Monoclinic Sn3Zn2SeSTe3 from first principles

Sn3Zn2SeSTe3 was modelled from Pb3Zn2S2Te3 (Cm; itself made from PbTe by substitution) by replacing 50% of the S by Se in an ordered pattern, then replacing Pb by Sn.

The geometry is from HSE06 (our DFT code, 420 eV cutoff) under symmetry constraints. Values from r2SCAN (our DFT code) and the machine-learned potential PET-MAD-S 1.6 follow a separate relaxation.

Computing times, on virtual CPUs of a shared AMD EPYC server
Method | k-points | One run
HSE06 (our DFT code) | 6×6×6 | 94 s on 12 CPUs
r2SCAN (our DFT code) | 6×6×6 | 3.1 min on 2 CPUs
TM (VASP) | 6×6×6 | not given
r2SCAN+rVV10 (our DFT code) | 6×6×6 | 60 s on 2 CPUs
PET-MAD-S 1.6 | n/a | under 1 s on 1 CPU
One run is the wall time to compute the 10-atom cell from scratch, at fixed geometry with those k-points, plus any analysis of its bands, orbitals and charges, which differs between methods.

Spin-orbit coupling is left out of the properties listed below, though the crystal holds Te. The formation energy's elemental references include the S8 molecule.

The crystal is monoclinic, Cm (No. 8), with a = 17.315 Å, b = 4.118 Å, c = 11.004 Å, β = 126.7°. Its sites are Se 2a (0.0351, 0, 0.9961); S 2a (0.4281, 0, 0.6077); Zn 2a (0.9750, 0, 0.5586), 2a (0.5117, 0, 0.8616); Te 2a (0.8675, 0, 0.2518), 2a (0.6281, 0, 0.3680), 2a (0.1691, 0, 0.7562); Sn 2a (0.2103, 0, 0.2805), 2a (0.7628, 0, 0.7023), 2a (0.4122, 0, 0.1173).

At 0 K, PET-MAD-S 1.6 finds no imaginary vibration in a supercell of 80 atoms.

Band gap (eV): HSE06 gives 0.86, r2SCAN gives 0.57
Formation energy (eV/atom): HSE06 gives −0.387, r2SCAN gives −0.380, PET-MAD-S 1.6 gives −0.401
Volume per atom (Å³): HSE06 gives 31.44, r2SCAN gives 31.19, PET-MAD-S 1.6 gives 30.94
Bulk modulus (GPa): PET-MAD-S 1.6 gives 20
Harmonic-mean electron mass (m_e): r2SCAN gives 0.412

PBEsol in our DFT code disagrees on the band gap, giving 0.04 eV. The hybrid DD-r2SCANH in the program VASP has no result, as it needs a permittivity, and no sound one was reached.